Relaxed structures: Mo3Al

In Mo3Al, every Al atom was replaced by Ti or Ga. Each began in the structure of Mo3Al, and the atoms and the lattice relaxed within its symmetry.

Mo3Ti (Pm-3n), relaxed in r2SCAN (our DFT code):
{"group": "Pm-3n", "cell": {"a": 5.024}, "sites": [["Mo", "6c", 0, 0.5, 0.25], ["Ti", "2a", 0, 0, 0]]}

Mo3Ga (Pm-3n), held on the lattice of Mo3Al, relaxed in PBEsol (our DFT code):
{"group": "Pm-3n", "cell": {"a": 4.92}, "sites": [["Ga", "2a", 0, 0, 0], ["Mo", "6c", 0, 0.5, 0.25]]}

Mo3Ga (Pm-3n), held on the lattice of Mo3Al, relaxed in PBE (GPAW):
{"group": "Pm-3n", "cell": {"a": 4.967}, "sites": [["Ga", "2a", 0, 0, 0], ["Mo", "6c", 0, 0.5, 0.25]]}
